Sr2ZnO2I2 (I4/mmm)

The starting structure is a calculated one from the Alexandria database (agm004540526).

Method
VASP relaxed the cell in HSE06+D3, with PBE PAW potentials (O, Zn, Sr_sv, I_GW), a 520 eV cutoff, Gaussian smearing of 0.02 eV, 25% exact exchange screened at 0.2 1/Å, Pulay mixing, and energies, forces and stresses corrected to twice the k-points along each axis by r2SCAN's change. That geometry also served for the hybrid HISS+SOC (our DFT code). A copy was also relaxed with r2SCAN+D3(BJ) (our DFT code).

Computing times, on virtual CPUs of a shared AMD EPYC server
Method | k-points | One run
HSE06+D3 (VASP) | 4×4×4 | not given
r2SCAN+D3(BJ) (our DFT code) | 6×6×6 | 34 s on 1 CPU
r2SCAN+D4 (VASP) | 6×6×6 | not given
HISS+SOC (our DFT code) | 4×4×4 | 2.5 min on 4 CPUs
One run is the wall time to compute the 7-atom cell from scratch, at fixed geometry with those k-points, plus any analysis of its bands, orbitals and charges, which differs between methods. Semilocal runs correct the energies, forces and stresses of HSE06+D3 (VASP) and HISS+SOC (our DFT code) for a coarse k-mesh, and a single run's time leaves them out.

The formation energy's elemental references include the I2 molecule. HSE06+D3 (VASP): In tests on layered crystals, this functional mostly had a layer's own lattice within 1%, but put the layers 2 to 3% too far apart. HISS is a doubly range-separated hybrid on PBE, with exact exchange only at middle range. The HSE06+D3 k-mesh is coarse, which can put its gap about 0.05 eV off.

Structure
{"space_group": "I4/mmm (No. 139)", "abc_angstrom": [4.122, 4.122, 19.759], "angles": [90, 90, 90], "sites": [["O", "4c", 0, 0.5, 0], ["Zn", "2a", 0, 0, 0], ["Sr", "4e", 0, 0, 0.4188], ["I", "4e", 0, 0, 0.1657]]}

Stability
At 0 K, rVV10 in our DFT code finds no imaginary vibration at the zone centre, though the machine-learned potential MACE-MPA-0+D3(BJ) finds it unstable, with imaginary vibration in a supercell of 28 atoms (down to 139i cm⁻¹).

Properties
Band gap (eV): HSE06+D3 gives 3.01, r2SCAN+D3(BJ) gives 2.06, HISS+SOC gives 3.77
Formation energy (eV/atom): r2SCAN+D3(BJ) gives −2.304
Volume per atom (Å³): HSE06+D3 gives 23.98, r2SCAN+D3(BJ) gives 23.34
Harmonic-mean electron mass (m_e): r2SCAN+D3(BJ) gives 0.377, HISS+SOC gives 0.375

In HSE06+D3 the gap is indirect; the valence edge is mainly O p and Zn d.